Relaxed structures: NiCuTe

Films of NiCuTe with (110) faces were cut to different thicknesses. Each has the bulk's composition, and bare surfaces. Indices refer to the conventional cell of the ordered crystal (F-43m). The in-plane lattice was held at the bulk's, and all atoms relaxed.

NiCuTe (F-43m), relaxed in PBEsol:
{"group": "F-43m", "cell": {"a": 5.785}, "sites": [["Cu", "4a", 0, 0, 0], ["Ni", "4c", 0.25, 0.25, 0.25], ["Te", "4b", 0, 0, 0.5]]}

The (110) surface of NiCuTe (F-43m), 4.1 Å film, relaxed in PBEsol:
6
Lattice="5.7858 0 0 0 4.0912 0 0 0 15.045" pbc="T T F"
Te 5.644 2.046 6.32
Ni 4.243 0 6.696
Cu 3.131 2.046 6.913
Cu 0.238 0 8.132
Ni 1.35 2.046 8.349
Te 2.751 0 8.725

The (110) surface of NiCuTe (F-43m), 6.1 Å film, relaxed in PBEsol:
9
Lattice="5.7858 0 0 0 4.0912 0 0 0 17.0901" pbc="T T F"
Te 5.704 2.046 6.312
Ni 4.39 0 6.69
Cu 3.08 2.046 6.891
Cu 0.049 0 8.545
Te 2.736 0 8.545
Ni 1.242 2.046 8.545
Cu 3.08 2.046 10.199
Ni 4.39 0 10.4
Te 5.704 2.046 10.778

The (110) surface of NiCuTe (F-43m), 8.2 Å film, relaxed in PBEsol:
12
Lattice="5.7858 0 0 0 4.0912 0 0 0 19.1351" pbc="T T F"
Te 5.718 2.046 6.259
Ni 4.508 0 6.788
Cu 3.202 2.046 6.967
Ni 1.22 2.046 8.425
Te 2.749 0 8.539
Cu 5.746 0 8.829
Cu 2.853 2.046 10.306
Te 5.642 2.046 10.596
Ni 4.113 0 10.71
Cu 0.309 0 12.168
Ni 1.615 2.046 12.347
Te 2.826 0 12.876

The (110) surface of NiCuTe (F-43m), 10.2 Å film, relaxed in PBEsol:
15
Lattice="5.7858 0 0 0 4.0912 0 0 0 21.1802" pbc="T T F"
Te 5.771 2.046 6.221
Ni 4.574 0 6.786
Cu 3.26 2.046 6.934
Ni 1.292 2.046 8.4
Te 2.768 0 8.511
Cu 0.02 0 8.818
Ni 4.099 0 10.59
Cu 2.583 2.046 10.59
Te 5.68 2.046 10.59
Cu 0.02 0 12.363
Te 2.768 0 12.67
Ni 1.292 2.046 12.78
Cu 3.26 2.046 14.246
Ni 4.574 0 14.394
Te 5.771 2.046 14.959
